Monoclinic Ti4PtNi3Si4 from first principles

This crystal was modelled from Ti4IrNi3Si4 (Pm; itself made from TiNiSi by substitution) by replacing Ir by Pt.

Method
r2SCAN: meta-GGA DFT (our DFT code), gave the structure
PBEsol: plane-wave DFT (our DFT code), relaxed for itself
MACE-MPA-0: machine-learned potential, relaxed for itself
optB86b-vdW: plane-wave DFT (VASP), at the r2SCAN geometry

Computing times, on virtual CPUs of a shared Intel Xeon (Granite Rapids) server
Method | k-points | One run
r2SCAN (our DFT code) | 6×9×5 | 2.6 min on 6 CPUs
r2SCAN (VASP) | 6×9×5 | not given
PBEsol (our DFT code) | 6×9×5 | 83 s on 4 CPUs
optB86b-vdW (VASP) | 6×9×5 | not given
r2SCAN+rVV10 (our DFT code) | 6×9×5 | 7.9 min on 2 CPUs
MACE-MPA-0 | n/a | under 1 s on 1 CPU
One run is the wall time to compute the 12-atom cell from scratch, at fixed geometry with those k-points, plus any analysis of its bands, orbitals and charges, which differs between methods.

The properties listed below are for a state with no moment on Ni. The density of states is a broadened average over interpolated bands, and can be 20% or more from the value at the Fermi level itself.

Structure
The crystal is monoclinic (Pm). Its primitive cell in fractional coordinates:
a, b, c = 6.189, 3.677, 7.077 Å; α, β, γ = 90°, 90.38°, 90°
Si 0.7674 0.5 0.3775
Si 0.2298 0 0.6109
Si 0.2596 0.5 0.1372
Si 0.7419 0 0.875
Ti 0.0235 0.5 0.8198
Ti 0.971 0 0.1829
Ti 0.5257 0.5 0.6737
Ti 0.4816 0 0.3213
Ni 0.1368 0.5 0.4425
Ni 0.8589 0 0.5597
Ni 0.6464 0.5 0.0625
Pt 0.3573 0 0.937

Properties
Property | r2SCAN | PBEsol | MACE-MPA-0 | optB86b-vdW
Formation energy (eV/atom) | −0.920 | −0.956 | −0.885 | n/a
Volume per atom (Å³) | 13.42 | 13.24 | 13.73 | n/a
Bulk modulus (GPa) | n/a | n/a | 168 | n/a
Density of states within 0.4 eV of E_F (states/eV per atom) | 0.46 | 0.51 | n/a | 0.53

It has no band gap in r2SCAN, and the states at the Fermi level are mainly Ti d and Ni d.

Stability
At 0 K, MACE-MPA-0 finds no imaginary vibration in a supercell of 48 atoms.